Relaxed structures: Ti4WCo3

In Ti4WCo3, every Co atom was replaced by Ni or Ru. Each began in the structure of Ti4WCo3, and the atoms and the lattice relaxed within its symmetry.

Ti4WCo3 (P4/mmm), relaxed in vdW-DF3-opt2 (Quantum ESPRESSO):
{"group": "P4/mmm", "cell": {"a": 3.028, "c": 11.82}, "sites": [["Co", "1d", 0.5, 0.5, 0.5], ["Co", "2h", 0.5, 0.5, 0.2643], ["Ti", "2g", 0, 0, 0.1351], ["Ti", "2g", 0, 0, 0.3795], ["W", "1c", 0.5, 0.5, 0]]}

Ti4WCo3 (P4/mmm), relaxed in LDA (VASP):
{"group": "P4/mmm", "cell": {"a": 2.99, "c": 11.638}, "sites": [["Co", "1d", 0.5, 0.5, 0.5], ["Co", "2h", 0.5, 0.5, 0.2642], ["Ti", "2g", 0, 0, 0.1353], ["Ti", "2g", 0, 0, 0.3795], ["W", "1c", 0.5, 0.5, 0]]}

Ti4WCo3 (P4/mmm), relaxed in HSEsol (our DFT code):
{"group": "P4/mmm", "cell": {"a": 3.003, "c": 11.749}, "sites": [["Co", "1d", 0.5, 0.5, 0.5], ["Co", "2h", 0.5, 0.5, 0.2666], ["Ti", "2g", 0, 0, 0.1334], ["Ti", "2g", 0, 0, 0.3791], ["W", "1c", 0.5, 0.5, 0]]}

Ti4WNi3 (P4/mmm), unstable to distortion according to a learned potential, relaxed in PBEsol (our DFT code):
{"group": "P4/mmm", "cell": {"a": 3.1, "c": 11.441}, "sites": [["Ni", "1d", 0.5, 0.5, 0.5], ["Ni", "2h", 0.5, 0.5, 0.2648], ["Ti", "2g", 0, 0, 0.132], ["Ti", "2g", 0, 0, 0.3802], ["W", "1c", 0.5, 0.5, 0]]}

Ti4WNi3 (P4/mmm), unstable to distortion according to a learned potential, relaxed in vdW-DF3-opt2 (Quantum ESPRESSO):
{"group": "P4/mmm", "cell": {"a": 3.115, "c": 11.482}, "sites": [["Ni", "1d", 0.5, 0.5, 0.5], ["Ni", "2h", 0.5, 0.5, 0.265], ["Ti", "2g", 0, 0, 0.1321], ["Ti", "2g", 0, 0, 0.3803], ["W", "1c", 0.5, 0.5, 0]]}

Ti4WNi3 (P4/mmm), unstable to distortion according to a learned potential, relaxed in LDA (VASP):
{"group": "P4/mmm", "cell": {"a": 3.078, "c": 11.249}, "sites": [["Ni", "1d", 0.5, 0.5, 0.5], ["Ni", "2h", 0.5, 0.5, 0.2653], ["Ti", "2g", 0, 0, 0.1327], ["Ti", "2g", 0, 0, 0.3806], ["W", "1c", 0.5, 0.5, 0]]}

Ti4WNi3 (P4/mmm), unstable to distortion according to a learned potential, relaxed in r2SCAN+rVV10 (our DFT code):
{"group": "P4/mmm", "cell": {"a": 3.103, "c": 11.548}, "sites": [["Ni", "1d", 0.5, 0.5, 0.5], ["Ni", "2h", 0.5, 0.5, 0.265], ["Ti", "2g", 0, 0, 0.1321], ["Ti", "2g", 0, 0, 0.38], ["W", "1c", 0.5, 0.5, 0]]}

Ti4WNi3 (P4/mmm), unstable to distortion according to a learned potential, relaxed in HSE06 (our DFT code):
{"group": "P4/mmm", "cell": {"a": 3.117, "c": 11.533}, "sites": [["Ni", "1d", 0.5, 0.5, 0.5], ["Ni", "2h", 0.5, 0.5, 0.2669], ["Ti", "2g", 0, 0, 0.1302], ["Ti", "2g", 0, 0, 0.3794], ["W", "1c", 0.5, 0.5, 0]]}

Ti4WRu3 (P4/mmm), relaxed in vdW-DF3-opt2 (Quantum ESPRESSO):
{"group": "P4/mmm", "cell": {"a": 3.072, "c": 12.464}, "sites": [["Ru", "1d", 0.5, 0.5, 0.5], ["Ru", "2h", 0.5, 0.5, 0.2556], ["Ti", "2g", 0, 0, 0.1307], ["Ti", "2g", 0, 0, 0.3767], ["W", "1c", 0.5, 0.5, 0]]}

Ti4WRu3 (P4/mmm), relaxed in LDA (VASP):
{"group": "P4/mmm", "cell": {"a": 3.033, "c": 12.303}, "sites": [["Ru", "1d", 0.5, 0.5, 0.5], ["Ru", "2h", 0.5, 0.5, 0.2553], ["Ti", "2g", 0, 0, 0.1307], ["Ti", "2g", 0, 0, 0.3768], ["W", "1c", 0.5, 0.5, 0]]}

Ti4WRu3 (P4/mmm), relaxed in HSEsol (our DFT code):
{"group": "P4/mmm", "cell": {"a": 3.039, "c": 12.421}, "sites": [["Ru", "1d", 0.5, 0.5, 0.5], ["Ru", "2h", 0.5, 0.5, 0.257], ["Ti", "2g", 0, 0, 0.1327], ["Ti", "2g", 0, 0, 0.3771], ["W", "1c", 0.5, 0.5, 0]]}

Ti4WRu3 (P4/mmm), held on the lattice of Ti4WCo3, relaxed in r2SCAN (our DFT code):
{"group": "P4/mmm", "cell": {"a": 3.035, "c": 11.878}, "sites": [["Ru", "1d", 0.5, 0.5, 0.5], ["Ru", "2h", 0.5, 0.5, 0.2544], ["Ti", "2g", 0, 0, 0.1298], ["Ti", "2g", 0, 0, 0.3763], ["W", "1c", 0.5, 0.5, 0]]}

Ti4WRu3 (P4/mmm), held on the lattice of Ti4WCo3, relaxed in PBEsol (our DFT code):
{"group": "P4/mmm", "cell": {"a": 3.017, "c": 11.778}, "sites": [["Ru", "1d", 0.5, 0.5, 0.5], ["Ru", "2h", 0.5, 0.5, 0.2541], ["Ti", "2g", 0, 0, 0.1295], ["Ti", "2g", 0, 0, 0.3763], ["W", "1c", 0.5, 0.5, 0]]}

Ti4WRu3 (P4/mmm), held on the lattice of Ti4WCo3, relaxed in vdW-DF3-opt2 (Quantum ESPRESSO):
{"group": "P4/mmm", "cell": {"a": 3.028, "c": 11.819}, "sites": [["Ru", "1d", 0.5, 0.5, 0.5], ["Ru", "2h", 0.5, 0.5, 0.2541], ["Ti", "2g", 0, 0, 0.1293], ["Ti", "2g", 0, 0, 0.3762], ["W", "1c", 0.5, 0.5, 0]]}

Ti4WRu3 (P4/mmm), held on the lattice of Ti4WCo3, relaxed in LDA (VASP):
{"group": "P4/mmm", "cell": {"a": 2.99, "c": 11.638}, "sites": [["Ru", "1d", 0.5, 0.5, 0.5], ["Ru", "2h", 0.5, 0.5, 0.2538], ["Ti", "2g", 0, 0, 0.129], ["Ti", "2g", 0, 0, 0.3762], ["W", "1c", 0.5, 0.5, 0]]}

Ti4WRu3 (P4/mmm), held on the lattice of Ti4WCo3, relaxed in r2SCAN+rVV10 (our DFT code):
{"group": "P4/mmm", "cell": {"a": 3.026, "c": 11.846}, "sites": [["Ru", "1d", 0.5, 0.5, 0.5], ["Ru", "2h", 0.5, 0.5, 0.2544], ["Ti", "2g", 0, 0, 0.1298], ["Ti", "2g", 0, 0, 0.3763], ["W", "1c", 0.5, 0.5, 0]]}

Ti4WRu3 (P4/mmm), held on the lattice of Ti4WCo3, relaxed in HSE06 (our DFT code):
{"group": "P4/mmm", "cell": {"a": 3.027, "c": 11.872}, "sites": [["Ru", "1d", 0.5, 0.5, 0.5], ["Ru", "2h", 0.5, 0.5, 0.2553], ["Ti", "2g", 0, 0, 0.1301], ["Ti", "2g", 0, 0, 0.3762], ["W", "1c", 0.5, 0.5, 0]]}
